Monoclinic SnPb3Ge4Si4 from first principles

This crystal was built from SnGeSi (Cm; itself made from Si by substitution) by replacing 75% of the Sn by Pb in an ordered pattern.

We optimised the atoms and lattice with plane-wave r2SCAN in VASP, keeping the symmetry. For comparison we relaxed it with the machine-learned potential MACE-MPA-0.

Computing times, on virtual CPUs of a shared Intel Xeon server
Method | k-points | One run
r2SCAN (VASP) | 8×8×3 | not given
r2SCAN (GPAW) | 8×8×3 | 8.3 min on 8 CPUs
MACE-MPA-0 | n/a | under 1 s on 1 CPU
One run is the wall time to compute the 12-atom cell from scratch, at fixed geometry with those k-points, plus any analysis of its bands, orbitals and charges, which differs between methods.

The density of states is a broadened average over interpolated bands, and can be 20% or more from the value at the Fermi level itself.

The crystal is monoclinic (Cm). Its primitive cell in extended XYZ format, in Å:
12
Lattice="6.9846 -2.1077 -0.0317 6.9846 2.1077 -0.0317 -5.1287 0 10.9009" pbc="T T T"
Si -3.767 0 8.404
Si 2.449 0 4.477
Si 6.346 0 1.355
Si -1.089 0 2.568
Ge -2.662 0 10.528
Ge 8.724 0 0.773
Ge -0.187 0 10.277
Ge 0.075 0 4.683
Pb 3.662 0 6.84
Pb 10.234 0 3.058
Pb 7.582 0 8.754
Sn 6.425 0 6.095

Formation energy (eV/atom): r2SCAN gives 0.213, MACE-MPA-0 gives 0.221
Volume per atom (Å³): r2SCAN gives 26.69, MACE-MPA-0 gives 27.14
Bulk modulus (GPa): MACE-MPA-0 gives 51
Density of states within 0.4 eV of E_F (states/eV per atom): r2SCAN gives 0.07

It has no band gap in r2SCAN.

At 0 K, MACE-MPA-0 finds no imaginary vibration in a supercell of 48 atoms. In r2SCAN it is unstable against its elements.